Relaxed structures: VO2

Biaxial strain was applied to VO2 in the (010) plane. Positive strain is tensile. The atoms and the rest of the lattice relaxed, so that the only stress is the imposed one.

VO2 (Pnma), -2.4% biaxial strain in the (010) plane, spin-polarized, relaxed in r2SCAN+rVV10:
{"group": "Pnma", "cell": {"a": 8.96, "b": 2.848, "c": 4.655}, "sites": [["O", "4c", 0.0076, 0.75, 0.2263], ["O", "4c", 0.2392, 0.75, 0.9241], ["V", "4c", 0.1319, 0.25, 0.1266]]}

VO2 (Pnma), -2.4% biaxial strain in the (010) plane, spin-polarized, relaxed in HSE06:
{"group": "Pnma", "cell": {"a": 9.159, "b": 2.859, "c": 4.705}, "sites": [["O", "4c", 0.0222, 0.75, 0.2153], ["O", "4c", 0.2358, 0.75, 0.8839], ["V", "4c", 0.1351, 0.25, 0.0841]]}

VO2 (Pnma), -2.4% biaxial strain in the (010) plane, spin-polarized, relaxed in HSE12s:
{"group": "Pnma", "cell": {"a": 9.135, "b": 2.858, "c": 4.676}, "sites": [["O", "4c", 0.024, 0.75, 0.2123], ["O", "4c", 0.2359, 0.75, 0.8781], ["V", "4c", 0.1354, 0.25, 0.0734]]}

VO2 (Pnma), -1.2% biaxial strain in the (010) plane, spin-polarized, relaxed in r2SCAN:
{"group": "Pnma", "cell": {"a": 9.174, "b": 2.841, "c": 4.75}, "sites": [["O", "4c", 0.0167, 0.75, 0.2184], ["O", "4c", 0.2353, 0.75, 0.8971], ["V", "4c", 0.1352, 0.25, 0.1061]]}

VO2 (Pnma), -1.2% biaxial strain in the (010) plane, spin-polarized, relaxed in PBEsol:
{"group": "Pnma", "cell": {"a": 9.148, "b": 2.82, "c": 4.745}, "sites": [["O", "4c", 0.0172, 0.75, 0.2187], ["O", "4c", 0.2343, 0.75, 0.8875], ["V", "4c", 0.1352, 0.25, 0.0966]]}

VO2 (Pnma), -1.2% biaxial strain in the (010) plane, spin-polarized, relaxed in r2SCAN+rVV10:
{"group": "Pnma", "cell": {"a": 9.071, "b": 2.836, "c": 4.713}, "sites": [["O", "4c", 0.0116, 0.75, 0.2227], ["O", "4c", 0.2377, 0.75, 0.9123], ["V", "4c", 0.1337, 0.25, 0.1174]]}

VO2 (Pnma), -1.2% biaxial strain in the (010) plane, spin-polarized, relaxed in HSE06:
{"group": "Pnma", "cell": {"a": 9.272, "b": 2.853, "c": 4.763}, "sites": [["O", "4c", 0.0278, 0.75, 0.2085], ["O", "4c", 0.2321, 0.75, 0.8619], ["V", "4c", 0.1366, 0.25, 0.0681]]}

VO2 (Pnma), -1.2% biaxial strain in the (010) plane, spin-polarized, relaxed in HSE12s:
{"group": "Pnma", "cell": {"a": 9.248, "b": 2.852, "c": 4.733}, "sites": [["O", "4c", 0.0305, 0.75, 0.2045], ["O", "4c", 0.2312, 0.75, 0.851], ["V", "4c", 0.1368, 0.25, 0.0538]]}

VO2 (Pnma), +1.2% biaxial strain in the (010) plane, spin-polarized, relaxed in r2SCAN:
{"group": "Pnma", "cell": {"a": 9.397, "b": 2.829, "c": 4.865}, "sites": [["O", "4c", 0.0269, 0.75, 0.2063], ["O", "4c", 0.2303, 0.75, 0.8642], ["V", "4c", 0.1388, 0.25, 0.081]]}

VO2 (Pnma), +1.2% biaxial strain in the (010) plane, spin-polarized, relaxed in PBEsol:
{"group": "Pnma", "cell": {"a": 9.37, "b": 2.802, "c": 4.86}, "sites": [["O", "4c", 0.0265, 0.75, 0.2062], ["O", "4c", 0.2291, 0.75, 0.8545], ["V", "4c", 0.1388, 0.25, 0.0727]]}

VO2 (Pnma), +1.2% biaxial strain in the (010) plane, spin-polarized, relaxed in r2SCAN+rVV10:
{"group": "Pnma", "cell": {"a": 9.291, "b": 2.82, "c": 4.827}, "sites": [["O", "4c", 0.0211, 0.75, 0.213], ["O", "4c", 0.233, 0.75, 0.8817], ["V", "4c", 0.1373, 0.25, 0.0948]]}

VO2 (Pnma), +1.2% biaxial strain in the (010) plane, spin-polarized, relaxed in HSE06:
{"group": "Pnma", "cell": {"a": 9.497, "b": 2.838, "c": 4.879}, "sites": [["O", "4c", 0.0372, 0.75, 0.1936], ["O", "4c", 0.2263, 0.75, 0.8249], ["V", "4c", 0.1389, 0.25, 0.0398]]}

VO2 (Pnma), +1.2% biaxial strain in the (010) plane, spin-polarized, relaxed in HSE12s:
{"group": "Pnma", "cell": {"a": 9.472, "b": 2.835, "c": 4.848}, "sites": [["O", "4c", 0.0387, 0.75, 0.1906], ["O", "4c", 0.2257, 0.75, 0.8176], ["V", "4c", 0.1384, 0.25, 0.0292]]}

VO2 (Pnma), +2.4% biaxial strain in the (010) plane, spin-polarized, relaxed in r2SCAN:
{"group": "Pnma", "cell": {"a": 9.509, "b": 2.823, "c": 4.923}, "sites": [["O", "4c", 0.0314, 0.75, 0.1995], ["O", "4c", 0.2283, 0.75, 0.8498], ["V", "4c", 0.1404, 0.25, 0.0699]]}

VO2 (Pnma), +2.4% biaxial strain in the (010) plane, spin-polarized, relaxed in PBEsol:
{"group": "Pnma", "cell": {"a": 9.481, "b": 2.793, "c": 4.918}, "sites": [["O", "4c", 0.0302, 0.75, 0.2], ["O", "4c", 0.2274, 0.75, 0.8432], ["V", "4c", 0.1404, 0.25, 0.0646]]}

VO2 (Pnma), +2.4% biaxial strain in the (010) plane, spin-polarized, relaxed in r2SCAN+rVV10:
{"group": "Pnma", "cell": {"a": 9.401, "b": 2.814, "c": 4.884}, "sites": [["O", "4c", 0.0259, 0.75, 0.2071], ["O", "4c", 0.2305, 0.75, 0.8656], ["V", "4c", 0.1391, 0.25, 0.0828]]}

VO2 (Pnma), +2.4% biaxial strain in the (010) plane, spin-polarized, relaxed in HSE06:
{"group": "Pnma", "cell": {"a": 9.61, "b": 2.827, "c": 4.937}, "sites": [["O", "4c", 0.0391, 0.75, 0.1888], ["O", "4c", 0.2257, 0.75, 0.8195], ["V", "4c", 0.1396, 0.25, 0.0356]]}

VO2 (Pnma), +2.4% biaxial strain in the (010) plane, spin-polarized, relaxed in HSE12s:
{"group": "Pnma", "cell": {"a": 9.585, "b": 2.823, "c": 4.906}, "sites": [["O", "4c", 0.0402, 0.75, 0.186], ["O", "4c", 0.2251, 0.75, 0.8135], ["V", "4c", 0.1389, 0.25, 0.0258]]}

VO2 (Pnma), +2.4% biaxial strain in the (010) plane, other dimensions held, spin-polarized, relaxed in r2SCAN:
{"group": "Pnma", "cell": {"a": 9.509, "b": 2.835, "c": 4.923}, "sites": [["O", "4c", 0.0323, 0.75, 0.1984], ["O", "4c", 0.228, 0.75, 0.8477], ["V", "4c", 0.1405, 0.25, 0.0679]]}

VO2 (Pnma), +2.4% biaxial strain in the (010) plane, other dimensions held, spin-polarized, relaxed in PBEsol:
{"group": "Pnma", "cell": {"a": 9.481, "b": 2.811, "c": 4.918}, "sites": [["O", "4c", 0.0313, 0.75, 0.1986], ["O", "4c", 0.2272, 0.75, 0.8414], ["V", "4c", 0.1405, 0.25, 0.063]]}

VO2 (Pnma), +2.4% biaxial strain in the (010) plane, other dimensions held, spin-polarized, relaxed in r2SCAN+rVV10:
{"group": "Pnma", "cell": {"a": 9.401, "b": 2.826, "c": 4.884}, "sites": [["O", "4c", 0.0267, 0.75, 0.2058], ["O", "4c", 0.2304, 0.75, 0.8642], ["V", "4c", 0.1391, 0.25, 0.081]]}

VO2 (Pnma), +2.4% biaxial strain in the (010) plane, other dimensions held, spin-polarized, relaxed in HSE06:
{"group": "Pnma", "cell": {"a": 9.61, "b": 2.847, "c": 4.937}, "sites": [["O", "4c", 0.0399, 0.75, 0.1867], ["O", "4c", 0.2255, 0.75, 0.817], ["V", "4c", 0.1396, 0.25, 0.0329]]}

VO2 (Pnma), +2.4% biaxial strain in the (010) plane, other dimensions held, spin-polarized, relaxed in HSE12s:
{"group": "Pnma", "cell": {"a": 9.585, "b": 2.846, "c": 4.906}, "sites": [["O", "4c", 0.041, 0.75, 0.1839], ["O", "4c", 0.2251, 0.75, 0.8114], ["V", "4c", 0.1389, 0.25, 0.0234]]}
